Relaxed structures: In2Ga2AlSb5

In In2Ga2AlSb5, every In atom was replaced by As, Tl or Bi. Each began in the structure of In2Ga2AlSb5, and the atoms and the lattice relaxed within its symmetry.

As2Ga2AlSb5 (R3m), unstable to distortion according to a learned potential, relaxed in r2SCAN (our DFT code):
{"group": "R3m", "cell": {"a": 4.283, "c": 59.233}, "sites": [["Al", "3a", 0, 0, 0.3965], ["As", "3a", 0, 0, 0.603], ["As", "3a", 0, 0, 0.7979], ["Ga", "3a", 0, 0, 0.0025], ["Ga", "3a", 0, 0, 0.1988], ["Sb", "3a", 0, 0, 0.1528], ["Sb", "3a", 0, 0, 0.3506], ["Sb", "3a", 0, 0, 0.5465], ["Sb", "3a", 0, 0, 0.7446], ["Sb", "3a", 0, 0, 0.9568]]}

As2Ga2AlSb5 (R3m), unstable to distortion according to a learned potential, relaxed in PBEsol (our DFT code):
{"group": "R3m", "cell": {"a": 4.289, "c": 57.606}, "sites": [["Al", "3a", 0, 0, 0.6028], ["As", "3a", 0, 0, 0.2021], ["As", "3a", 0, 0, 0.3987], ["Ga", "3a", 0, 0, 0.8006], ["Ga", "3a", 0, 0, 0.9979], ["Sb", "3a", 0, 0, 0.0446], ["Sb", "3a", 0, 0, 0.2541], ["Sb", "3a", 0, 0, 0.4523], ["Sb", "3a", 0, 0, 0.6495], ["Sb", "3a", 0, 0, 0.8473]]}

As2Ga2AlSb5 (R3m), unstable to distortion according to a learned potential, relaxed in HSE06 (our DFT code):
{"group": "R3m", "cell": {"a": 4.277, "c": 59.253}, "sites": [["Al", "3a", 0, 0, 0.3965], ["As", "3a", 0, 0, 0.6028], ["As", "3a", 0, 0, 0.7979], ["Ga", "3a", 0, 0, 0.0025], ["Ga", "3a", 0, 0, 0.1989], ["Sb", "3a", 0, 0, 0.1528], ["Sb", "3a", 0, 0, 0.3506], ["Sb", "3a", 0, 0, 0.5466], ["Sb", "3a", 0, 0, 0.7446], ["Sb", "3a", 0, 0, 0.9567]]}

As2Ga2AlSb5 (R3m), unstable to distortion according to a learned potential, relaxed in LDA (CP2K):
{"group": "R3m", "cell": {"a": 4.25, "c": 57.323}, "sites": [["Al", "3a", 0, 0, 0.6029], ["As", "3a", 0, 0, 0.2023], ["As", "3a", 0, 0, 0.3988], ["Ga", "3a", 0, 0, 0.8006], ["Ga", "3a", 0, 0, 0.9978], ["Sb", "3a", 0, 0, 0.0444], ["Sb", "3a", 0, 0, 0.2544], ["Sb", "3a", 0, 0, 0.4523], ["Sb", "3a", 0, 0, 0.6494], ["Sb", "3a", 0, 0, 0.8472]]}

Tl2Ga2AlSb5 (R3m), relaxed in PBEsol (our DFT code):
{"group": "R3m", "cell": {"a": 4.476, "c": 55.004}, "sites": [["Al", "3a", 0, 0, 0.3985], ["Ga", "3a", 0, 0, 0.0017], ["Ga", "3a", 0, 0, 0.2003], ["Sb", "3a", 0, 0, 0.1522], ["Sb", "3a", 0, 0, 0.3499], ["Sb", "3a", 0, 0, 0.5482], ["Sb", "3a", 0, 0, 0.7466], ["Sb", "3a", 0, 0, 0.9537], ["Tl", "3a", 0, 0, 0.6002], ["Tl", "3a", 0, 0, 0.7987]]}

Tl2Ga2AlSb5 (R3m), relaxed in HSE06 (our DFT code):
{"group": "R3m", "cell": {"a": 4.491, "c": 55.137}, "sites": [["Al", "3a", 0, 0, 0.6014], ["Ga", "3a", 0, 0, 0.7999], ["Ga", "3a", 0, 0, 0.9984], ["Sb", "3a", 0, 0, 0.0465], ["Sb", "3a", 0, 0, 0.2533], ["Sb", "3a", 0, 0, 0.4516], ["Sb", "3a", 0, 0, 0.65], ["Sb", "3a", 0, 0, 0.8481], ["Tl", "3a", 0, 0, 0.2012], ["Tl", "3a", 0, 0, 0.3996]]}

Tl2Ga2AlSb5 (R3m), relaxed in LDA (CP2K):
{"group": "R3m", "cell": {"a": 4.438, "c": 54.516}, "sites": [["Al", "3a", 0, 0, 0.6015], ["Ga", "3a", 0, 0, 0.7997], ["Ga", "3a", 0, 0, 0.9983], ["Sb", "3a", 0, 0, 0.0463], ["Sb", "3a", 0, 0, 0.2534], ["Sb", "3a", 0, 0, 0.4518], ["Sb", "3a", 0, 0, 0.6501], ["Sb", "3a", 0, 0, 0.8478], ["Tl", "3a", 0, 0, 0.2013], ["Tl", "3a", 0, 0, 0.3998]]}

Bi2Ga2AlSb5 (R3m), unstable to distortion according to a learned potential, relaxed in PBEsol (our DFT code):
{"group": "R3m", "cell": {"a": 4.346, "c": 61.64}, "sites": [["Al", "3a", 0, 0, 0.6052], ["Bi", "3a", 0, 0, 0.2038], ["Bi", "3a", 0, 0, 0.3988], ["Ga", "3a", 0, 0, 0.8008], ["Ga", "3a", 0, 0, 0.9958], ["Sb", "3a", 0, 0, 0.0397], ["Sb", "3a", 0, 0, 0.2581], ["Sb", "3a", 0, 0, 0.454], ["Sb", "3a", 0, 0, 0.6491], ["Sb", "3a", 0, 0, 0.8447]]}

Bi2Ga2AlSb5 (R3m), unstable to distortion according to a learned potential, relaxed in HSE06 (our DFT code):
{"group": "R3m", "cell": {"a": 4.367, "c": 62.577}, "sites": [["Al", "3a", 0, 0, 0.3945], ["Bi", "3a", 0, 0, 0.6023], ["Bi", "3a", 0, 0, 0.7968], ["Ga", "3a", 0, 0, 0.0044], ["Ga", "3a", 0, 0, 0.1991], ["Sb", "3a", 0, 0, 0.1552], ["Sb", "3a", 0, 0, 0.3507], ["Sb", "3a", 0, 0, 0.5456], ["Sb", "3a", 0, 0, 0.741], ["Sb", "3a", 0, 0, 0.9605]]}

Bi2Ga2AlSb5 (R3m), unstable to distortion according to a learned potential, relaxed in LDA (CP2K):
{"group": "R3m", "cell": {"a": 4.305, "c": 61.267}, "sites": [["Al", "3a", 0, 0, 0.6052], ["Bi", "3a", 0, 0, 0.2039], ["Bi", "3a", 0, 0, 0.3987], ["Ga", "3a", 0, 0, 0.8008], ["Ga", "3a", 0, 0, 0.9957], ["Sb", "3a", 0, 0, 0.0396], ["Sb", "3a", 0, 0, 0.2583], ["Sb", "3a", 0, 0, 0.4541], ["Sb", "3a", 0, 0, 0.649], ["Sb", "3a", 0, 0, 0.8448]]}

Bi2Ga2AlSb5 (R3m), held on the lattice of In2Ga2AlSb5, relaxed in r2SCAN (our DFT code):
{"group": "R3m", "cell": {"a": 4.464, "c": 54.752}, "sites": [["Al", "3a", 0, 0, 0.6029], ["Bi", "3a", 0, 0, 0.2017], ["Bi", "3a", 0, 0, 0.4066], ["Ga", "3a", 0, 0, 0.7799], ["Ga", "3a", 0, 0, 0.9977], ["Sb", "3a", 0, 0, 0.0456], ["Sb", "3a", 0, 0, 0.2563], ["Sb", "3a", 0, 0, 0.4685], ["Sb", "3a", 0, 0, 0.651], ["Sb", "3a", 0, 0, 0.8399]]}

Bi2Ga2AlSb5 (R3m), held on the lattice of In2Ga2AlSb5, relaxed in PBEsol (our DFT code):
{"group": "R3m", "cell": {"a": 4.445, "c": 54.477}, "sites": [["Al", "3a", 0, 0, 0.6028], ["Bi", "3a", 0, 0, 0.2011], ["Bi", "3a", 0, 0, 0.4077], ["Ga", "3a", 0, 0, 0.7794], ["Ga", "3a", 0, 0, 0.998], ["Sb", "3a", 0, 0, 0.0463], ["Sb", "3a", 0, 0, 0.2558], ["Sb", "3a", 0, 0, 0.469], ["Sb", "3a", 0, 0, 0.6511], ["Sb", "3a", 0, 0, 0.8389]]}

Bi2Ga2AlSb5 (R3m), held on the lattice of In2Ga2AlSb5, relaxed in HSE06 (our DFT code):
{"group": "R3m", "cell": {"a": 4.461, "c": 54.718}, "sites": [["Al", "3a", 0, 0, 0.6027], ["Bi", "3a", 0, 0, 0.2015], ["Bi", "3a", 0, 0, 0.4066], ["Ga", "3a", 0, 0, 0.78], ["Ga", "3a", 0, 0, 0.9979], ["Sb", "3a", 0, 0, 0.0459], ["Sb", "3a", 0, 0, 0.2558], ["Sb", "3a", 0, 0, 0.4689], ["Sb", "3a", 0, 0, 0.6508], ["Sb", "3a", 0, 0, 0.8399]]}

Bi2Ga2AlSb5 (R3m), held on the lattice of In2Ga2AlSb5, relaxed in LDA (CP2K):
{"group": "R3m", "cell": {"a": 4.407, "c": 54.011}, "sites": [["Al", "3a", 0, 0, 0.3972], ["Bi", "3a", 0, 0, 0.5928], ["Bi", "3a", 0, 0, 0.7985], ["Ga", "3a", 0, 0, 0.0022], ["Ga", "3a", 0, 0, 0.2207], ["Sb", "3a", 0, 0, 0.1605], ["Sb", "3a", 0, 0, 0.349], ["Sb", "3a", 0, 0, 0.5312], ["Sb", "3a", 0, 0, 0.7439], ["Sb", "3a", 0, 0, 0.954]]}
